Relaxed structures: RbAuS2O8

One point defect at a time was put into RbAuS2O8: O vacancy (site 1 of 4); S vacancy; Au interstitial. The perfect cell has 36 atoms. Its lattice was held, and the atoms relaxed.

RbAuS2O8 (P-1), relaxed in HSE06:
{"group": "P-1", "cell": {"a": 4.264, "b": 5.224, "c": 8.966, "alpha": 79.75, "beta": 89.19, "gamma": 76.38}, "sites": [["Au", "1g", 0, 0.5, 0.5], ["O", "2i", 0.2275, 0.7131, 0.6023], ["O", "2i", 0.25, 0.5982, 0.3199], ["O", "2i", 0.3344, 0.4305, 0.8554], ["O", "2i", 0.4427, 0.1786, 0.2226], ["Rb", "1a", 0, 0, 0], ["S", "2i", 0.465, 0.5955, 0.7375]]}

RbAuS2O8 (P-1), relaxed in PBEsol:
{"group": "P-1", "cell": {"a": 4.225, "b": 5.147, "c": 8.885, "alpha": 79.64, "beta": 89.25, "gamma": 75.68}, "sites": [["Au", "1g", 0, 0.5, 0.5], ["O", "2i", 0.2216, 0.7255, 0.602], ["O", "2i", 0.2473, 0.6074, 0.3162], ["O", "2i", 0.3292, 0.4316, 0.8607], ["O", "2i", 0.4409, 0.1709, 0.2196], ["Rb", "1a", 0, 0, 0], ["S", "2i", 0.4634, 0.5986, 0.7403]]}

RbAuS2O8 (P-1), relaxed in r2SCAN:
{"group": "P-1", "cell": {"a": 4.223, "b": 5.04, "c": 8.892, "alpha": 78.08, "beta": 89.06, "gamma": 74.19}, "sites": [["Au", "1g", 0, 0.5, 0.5], ["O", "2i", 0.2169, 0.7364, 0.5951], ["O", "2i", 0.2468, 0.6017, 0.3128], ["O", "2i", 0.3232, 0.4493, 0.8604], ["O", "2i", 0.4556, 0.147, 0.2309], ["Rb", "1a", 0, 0, 0], ["S", "2i", 0.4565, 0.6138, 0.7363]]}

RbAuS2O8 (P-1), relaxed in r2SCAN+D4:
{"group": "P-1", "cell": {"a": 4.2, "b": 4.962, "c": 8.861, "alpha": 77.51, "beta": 88.9, "gamma": 73.62}, "sites": [["Au", "1g", 0, 0.5, 0.5], ["O", "2i", 0.2145, 0.7429, 0.5924], ["O", "2i", 0.245, 0.6018, 0.3108], ["O", "2i", 0.3191, 0.4556, 0.8615], ["O", "2i", 0.4608, 0.1348, 0.2345], ["Rb", "1a", 0, 0, 0], ["S", "2i", 0.4537, 0.6202, 0.7354]]}

A neutral O vacancy (site 1 of 4) in RbAuS2O8 (P-1), 36-atom cell, relaxed in HSE06:
35
Lattice="5.5925 4.965 -0.1914 7.1984 -5.2159 0.1654 1.1472 3.1283 -8.9387" pbc="T T T"
Rb 5.422 2.99 -8.928
Rb 8.391 -2.039 -8.743
Rb 9.842 3.031 -8.71
O 11.901 1.087 -7.568
O 3.478 1.216 -7.596
O 7.798 1.233 -7.534
O 6.352 -0.624 -6.951
O 7.613 4.376 -7.046
O 3.28 4.479 -6.966
S 8.325 5.573 -6.725
S 11.247 0.423 -6.476
S 7.031 0.568 -6.512
O 6.011 1.638 -6.061
O 1.801 1.727 -6.041
O 10.433 1.516 -5.781
O 5.059 5.168 -5.587
O 3.613 0.24 -5.342
O 7.831 0.213 -5.301
Au 6.189 6.51 -4.685
Au 4.882 1.47 -4.452
Au 9.263 1.254 -4.186
O 6.221 2.624 -3.555
O 8.997 -2.371 -3.426
O 5.587 -1.518 -3.086
O 12.104 1.186 -2.999
O 3.652 1.372 -2.882
S 10.898 2.119 -2.825
O 7.972 1.113 -2.671
S 2.704 2.476 -2.408
S 7.015 2.255 -2.298
O 7.73 3.453 -1.969
O 10.598 -1.526 -1.927
O 10.474 1.936 -1.464
O 6.175 1.698 -1.278
O 1.946 1.875 -1.347

A neutral O vacancy (site 1 of 4) in RbAuS2O8 (P-1), 36-atom cell, relaxed in PBEsol:
35
Lattice="5.5674 4.9059 -0.187 7.1061 -5.0861 0.1395 1.1669 3.0585 -8.8472" pbc="T T T"
Rb 5.399 2.954 -8.851
Rb 8.309 -1.981 -8.695
Rb 9.777 3.001 -8.652
O 3.482 1.173 -7.572
O 11.832 1.092 -7.547
O 7.769 1.201 -7.519
O 7.557 4.274 -7
O 6.28 -0.648 -6.91
O 3.28 4.341 -6.909
S 8.287 5.479 -6.683
S 6.983 0.55 -6.482
S 11.161 0.431 -6.445
O 1.8 1.728 -6.018
O 5.983 1.663 -6.041
O 10.336 1.557 -5.772
O 5.051 5.037 -5.5
O 3.596 0.182 -5.288
O 7.781 0.167 -5.255
Au 0.609 1.522 -4.441
Au 4.85 1.464 -4.416
Au 9.187 1.258 -4.156
O 6.174 2.674 -3.539
O 8.907 -2.216 -3.425
O 5.521 -1.412 -3.047
O 12.035 1.207 -2.93
O 3.632 1.332 -2.824
S 10.8 2.148 -2.786
O 7.893 1.084 -2.632
S 2.698 2.477 -2.364
S 6.966 2.278 -2.27
O 7.72 3.474 -1.958
O 10.523 -1.39 -1.913
O 10.374 1.955 -1.407
O 1.925 1.885 -1.289
O 6.112 1.746 -1.228

A neutral O vacancy (site 1 of 4) in RbAuS2O8 (P-1), 36-atom cell, relaxed in r2SCAN:
35
Lattice="5.6144 4.8264 -0.1032 7.053 -4.8764 0.0484 1.2 2.8352 -8.7452" pbc="T T T"
Rb 8.271 -1.983 -8.695
Rb 9.794 2.843 -8.563
O 11.859 0.948 -7.493
O 3.5 0.977 -7.513
O 7.761 1.016 -7.479
O 6.267 -0.775 -6.776
O 7.64 4.032 -6.796
O 3.366 4.039 -6.689
S 8.357 5.245 -6.523
S 11.187 0.346 -6.367
S 6.982 0.427 -6.409
O 1.812 1.571 -5.987
O 5.995 1.558 -6.012
O 10.36 1.484 -5.744
O 5.129 4.804 -5.317
O 3.615 0.096 -5.2
O 7.786 0.111 -5.182
Au 0.633 1.412 -4.394
Au 4.867 1.421 -4.375
Au 9.206 1.243 -4.11
O 8.869 -2.073 -3.51
O 6.193 2.666 -3.531
O 5.47 -1.31 -3.109
O 12.053 1.266 -2.88
O 3.652 1.337 -2.766
S 10.814 2.181 -2.748
O 7.897 1.121 -2.584
S 6.982 2.321 -2.258
S 2.707 2.473 -2.347
O 10.464 -1.174 -2.026
O 7.741 3.514 -1.984
O 10.382 2.007 -1.378
O 8.99 -2.952 -1.209
O 6.128 1.837 -1.202
Rb 4.222 -0.031 -0.019

A neutral O vacancy (site 1 of 4) in RbAuS2O8 (P-1), 36-atom cell, relaxed in r2SCAN+D4:
35
Lattice="5.6012 4.7581 -0.0671 6.9989 -4.7628 0.0195 1.1981 2.7291 -8.6745" pbc="T T T"
Rb 8.208 -1.975 -8.653
Rb 9.745 2.761 -8.5
O 3.49 0.886 -7.469
O 7.717 0.946 -7.447
O 11.81 0.891 -7.449
O 6.229 -0.83 -6.702
O 7.616 3.886 -6.693
O 3.357 3.894 -6.593
S 6.942 0.38 -6.362
S 8.332 5.104 -6.437
S 11.13 0.313 -6.316
O 1.8 1.504 -5.956
O 5.956 1.516 -5.982
O 10.308 1.466 -5.714
O 5.117 4.671 -5.226
O 3.597 0.042 -5.142
O 7.75 0.09 -5.133
Au 0.633 1.356 -4.357
Au 4.841 1.387 -4.338
Au 9.162 1.237 -4.075
O 8.81 -2.004 -3.518
O 6.16 2.649 -3.511
O 5.448 -1.245 -3.115
O 12 1.264 -2.831
O 3.641 1.306 -2.722
S 10.764 2.183 -2.713
O 7.859 1.116 -2.548
S 2.695 2.445 -2.32
S 6.946 2.32 -2.235
O 10.398 -1.086 -2.041
O 7.706 3.515 -1.974
O 10.325 2.021 -1.344
O 8.921 -2.85 -1.205
O 6.093 1.849 -1.172
Rb 4.197 -0.009 -0.019

A neutral Au interstitial in RbAuS2O8 (P-1), 36-atom cell, spin-polarized, relaxed in HSE06:
{"group": "P-1", "cell": {"a": 7.481, "b": 8.891, "c": 9.54, "alpha": 96.46, "beta": 109.36, "gamma": 102.44}, "sites": [["Au", "1b", 0, 0, 0.5], ["Au", "1f", 0.5, 0, 0.5], ["Au", "2i", 0.3188, 0.6534, 0.5035], ["O", "2i", 0.0215, 0.6646, 0.1431], ["O", "2i", 0.034, 0.6257, 0.3974], ["O", "2i", 0.038, 0.8801, 0.3205], ["O", "2i", 0.0883, 0.3153, 0.2173], ["O", "2i", 0.2564, 0.3432, 0.7761], ["O", "2i", 0.2803, 0.9677, 0.8556], ["O", "2i", 0.2879, 0.7544, 0.6884], ["O", "2i", 0.3211, 0.0143, 0.6211], ["O", "2i", 0.3544, 0.5608, 0.32], ["O", "2i", 0.3738, 0.3664, 0.1423], ["O", "2i", 0.3929, 0.3123, 0.3937], ["O", "2i", 0.4116, 0.0293, 0.1811], ["Rb", "1a", 0, 0, 0], ["Rb", "2i", 0.3257, 0.6566, 0.0052], ["S", "2i", 0.0475, 0.2951, 0.7376], ["S", "2i", 0.2946, 0.3828, 0.2589], ["S", "2i", 0.3781, 0.9299, 0.7566]]}

A neutral Au interstitial in RbAuS2O8 (P-1), 36-atom cell, spin-polarized, relaxed in PBEsol:
{"group": "P-1", "cell": {"a": 7.423, "b": 8.74, "c": 9.433, "alpha": 95.92, "beta": 109.31, "gamma": 102.99}, "sites": [["Au", "1b", 0, 0, 0.5], ["Au", "1f", 0.5, 0, 0.5], ["Au", "2i", 0.3247, 0.6585, 0.503], ["O", "2i", 0.0252, 0.6678, 0.138], ["O", "2i", 0.0334, 0.6241, 0.397], ["O", "2i", 0.0433, 0.8878, 0.3181], ["O", "2i", 0.0779, 0.3173, 0.2139], ["O", "2i", 0.259, 0.3433, 0.78], ["O", "2i", 0.2866, 0.9752, 0.8622], ["O", "2i", 0.2885, 0.7573, 0.6904], ["O", "2i", 0.3283, 0.0287, 0.6237], ["O", "2i", 0.3617, 0.5647, 0.3168], ["O", "2i", 0.3699, 0.3605, 0.1372], ["O", "2i", 0.3812, 0.3049, 0.3937], ["O", "2i", 0.4009, 0.0216, 0.1781], ["Rb", "1a", 0, 0, 0], ["Rb", "2i", 0.3262, 0.6568, 0.0034], ["S", "2i", 0.0459, 0.293, 0.7405], ["S", "2i", 0.2897, 0.381, 0.2562], ["S", "2i", 0.3847, 0.9369, 0.7603]]}

A neutral Au interstitial in RbAuS2O8 (P-1), 36-atom cell, spin-polarized, relaxed in r2SCAN:
{"group": "P-1", "cell": {"a": 7.404, "b": 8.575, "c": 9.271, "alpha": 94.17, "beta": 108.1, "gamma": 104.65}, "sites": [["Au", "1b", 0, 0, 0.5], ["Au", "1f", 0.5, 0, 0.5], ["Au", "2i", 0.3156, 0.6518, 0.5042], ["O", "2i", 0.0151, 0.6582, 0.1378], ["O", "2i", 0.0239, 0.6156, 0.4012], ["O", "2i", 0.0414, 0.8828, 0.3158], ["O", "2i", 0.0783, 0.3029, 0.227], ["O", "2i", 0.2646, 0.3492, 0.773], ["O", "2i", 0.2834, 0.7531, 0.695], ["O", "2i", 0.2878, 0.9724, 0.8687], ["O", "2i", 0.324, 0.0296, 0.6251], ["O", "2i", 0.3522, 0.5608, 0.3149], ["O", "2i", 0.3632, 0.3561, 0.1371], ["O", "2i", 0.3881, 0.3032, 0.4005], ["O", "2i", 0.4059, 0.0226, 0.182], ["Rb", "1a", 0, 0, 0], ["Rb", "2i", 0.3328, 0.6612, 0.0101], ["S", "2i", 0.0526, 0.3, 0.7384], ["S", "2i", 0.2873, 0.3743, 0.2606], ["S", "2i", 0.381, 0.9352, 0.762]]}

A neutral Au interstitial in RbAuS2O8 (P-1), 36-atom cell, spin-polarized, relaxed in r2SCAN+D4:
{"group": "P-1", "cell": {"a": 7.35, "b": 8.466, "c": 9.172, "alpha": 93.53, "beta": 107.51, "gamma": 105.42}, "sites": [["Au", "1b", 0, 0, 0.5], ["Au", "1f", 0.5, 0, 0.5], ["Au", "2i", 0.313, 0.6504, 0.5045], ["O", "2i", 0.0126, 0.6551, 0.1362], ["O", "2i", 0.0198, 0.613, 0.4027], ["O", "2i", 0.0414, 0.8835, 0.3136], ["O", "2i", 0.0753, 0.2964, 0.232], ["O", "2i", 0.2687, 0.3516, 0.7719], ["O", "2i", 0.2824, 0.7527, 0.6973], ["O", "2i", 0.2907, 0.9741, 0.8734], ["O", "2i", 0.3239, 0.034, 0.6263], ["O", "2i", 0.3493, 0.56, 0.3133], ["O", "2i", 0.3601, 0.3522, 0.1363], ["O", "2i", 0.3885, 0.3016, 0.404], ["O", "2i", 0.4036, 0.0194, 0.1835], ["Rb", "1a", 0, 0, 0], ["Rb", "2i", 0.3355, 0.6618, 0.012], ["S", "2i", 0.0552, 0.3018, 0.7388], ["S", "2i", 0.2851, 0.3708, 0.2622], ["S", "2i", 0.382, 0.9372, 0.7635]]}
